Relaxed structures: Y2Zr2O7

In Y2Zr2O7, every O atom was replaced by S or Se. Each began in the structure of Y2Zr2O7, and the atoms and the lattice relaxed within its symmetry.

Y2Zr2O7 (C2/m), relaxed in HSE06 (VASP):
{"group": "C2/m", "cell": {"a": 6.892, "b": 9.496, "c": 5.563, "beta": 100.14}, "sites": [["O", "2c", 0, 0, 0.5], ["O", "4i", 0.0581, 0.5, 0.2703], ["O", "8j", 0.2311, 0.1727, 0.1976], ["Y", "4g", 0, 0.3099, 0], ["Zr", "4i", 0.2439, 0.5, 0.6029]]}

Y2Zr2S7 (C2/m), relaxed in PBEsol (VASP):
{"group": "C2/m", "cell": {"a": 8.001, "b": 11.451, "c": 6.67, "beta": 96.8}, "sites": [["S", "2c", 0, 0, 0.5], ["S", "4i", 0.075, 0.5, 0.2568], ["S", "8j", 0.2355, 0.1862, 0.2202], ["Y", "4g", 0, 0.3112, 0], ["Zr", "4i", 0.2263, 0.5, 0.6072]]}

Y2Zr2S7 (C2/m), relaxed in r2SCAN (VASP):
{"group": "C2/m", "cell": {"a": 8.079, "b": 11.654, "c": 6.731, "beta": 97.51}, "sites": [["S", "2c", 0, 0, 0.5], ["S", "4i", 0.0736, 0.5, 0.2597], ["S", "8j", 0.2341, 0.1828, 0.2154], ["Y", "4g", 0, 0.3124, 0], ["Zr", "4i", 0.2297, 0.5, 0.6089]]}

Y2Zr2Se7 (C2/m), relaxed in PBEsol (VASP):
{"group": "C2/m", "cell": {"a": 8.268, "b": 11.991, "c": 6.954, "beta": 96.21}, "sites": [["Se", "2c", 0, 0, 0.5], ["Se", "4i", 0.0816, 0.5, 0.2524], ["Se", "8j", 0.237, 0.1908, 0.2293], ["Y", "4g", 0, 0.3107, 0], ["Zr", "4i", 0.222, 0.5, 0.6093]]}

Y2Zr2Se7 (C2/m), relaxed in r2SCAN (VASP):
{"group": "C2/m", "cell": {"a": 8.371, "b": 12.217, "c": 7.029, "beta": 97.04}, "sites": [["Se", "2c", 0, 0, 0.5], ["Se", "4i", 0.0782, 0.5, 0.2565], ["Se", "8j", 0.2349, 0.1859, 0.2214], ["Y", "4g", 0, 0.3125, 0], ["Zr", "4i", 0.2266, 0.5, 0.6106]]}
